Relaxed structures: Cr2FeRuN

Hydrostatic pressure was applied to Cr2FeRuN. The atoms and the lattice relaxed at each pressure.

Cr2FeRuN (P4/mmm), at 1.5 GPa, relaxed in PBEsol (VASP):
{"group": "P4/mmm", "cell": {"a": 3.759, "c": 3.663}, "sites": [["Cr", "2e", 0, 0.5, 0.5], ["Fe", "1c", 0.5, 0.5, 0], ["N", "1d", 0.5, 0.5, 0.5], ["Ru", "1a", 0, 0, 0]]}

Cr2FeRuN (P4/mmm), at 3 GPa, relaxed in PBEsol (VASP):
{"group": "P4/mmm", "cell": {"a": 3.753, "c": 3.658}, "sites": [["Cr", "2e", 0, 0.5, 0.5], ["Fe", "1c", 0.5, 0.5, 0], ["N", "1d", 0.5, 0.5, 0.5], ["Ru", "1a", 0, 0, 0]]}

Cr2FeRuN (P4/mmm), at 4.5 GPa, relaxed in PBEsol (VASP):
{"group": "P4/mmm", "cell": {"a": 3.748, "c": 3.652}, "sites": [["Cr", "2e", 0, 0.5, 0.5], ["Fe", "1c", 0.5, 0.5, 0], ["N", "1d", 0.5, 0.5, 0.5], ["Ru", "1a", 0, 0, 0]]}
